MnCoNi2B2 (Fmm2)

This crystal was built from FeCoNi2B2 (Fmm2; itself made from FeNiB by substitution) by replacing Fe by Mn.

How was it computed?
GPAW relaxed the cell in PBE, with GPAW's PBE PAW data sets, plane waves to 650 eV, Gaussian smearing of 0.1 eV. A copy was also relaxed with the machine-learned potential PET-OMat-S and rVV10 (VASP).

Computing times, on virtual CPUs of a shared server
Method | k-points | One run
PBE (GPAW) | 11×11×11 | 5.5 min on 8 CPUs
rVV10 (VASP) | 11×11×11 | not given
PET-OMat-S | n/a | under 1 s on 1 CPU
One run is the wall time to compute the 6-atom cell from scratch, at fixed geometry with those k-points, plus any analysis of its bands, orbitals and charges, which differs between methods.

The density of states is a broadened average over interpolated bands, and can be 20% or more from the value at the Fermi level itself. The formation energy's elemental references include antiferromagnetic fcc Mn. The spins were started parallel, and another order may lie lower.

Where are the atoms?
data_MnCoNi2B2
_symmetry_space_group_name_H-M 'Fmm2'
_symmetry_Int_Tables_number 42
_cell_length_a 4.201
_cell_length_b 7.256
_cell_length_c 7.034
_cell_angle_alpha 90
_cell_angle_beta 90
_cell_angle_gamma 90
loop_
_atom_site_label
_atom_site_fract_x
_atom_site_fract_y
_atom_site_fract_z
B1 0.25 0.25 0.2474
Mn1 0 0 0.3362
Co1 0 0 0.6704
Ni1 0 0.3324 0.4993

What does the calculation predict?
Property | Method and value
Formation energy (eV/atom) | PBE gives −0.257, PET-OMat-S gives −0.279, rVV10 gives −0.212
Spin moment per atom (μB) | PBE gives 0.48, rVV10 gives 0.45
Volume per atom (Å³) | PBE gives 8.93, PET-OMat-S gives 8.84, rVV10 gives 8.97
Bulk modulus (GPa) | PET-OMat-S gives 215
Density of states at E_F (states/eV per atom) | PBE gives 0.86, rVV10 gives 0.87

It has no band gap in PBE, and the states at the Fermi level are mainly Ni d, Mn d and Co d.

What is known of its stability?
At 0 K, PET-OMat-S finds a vibration that is very soft or unstable.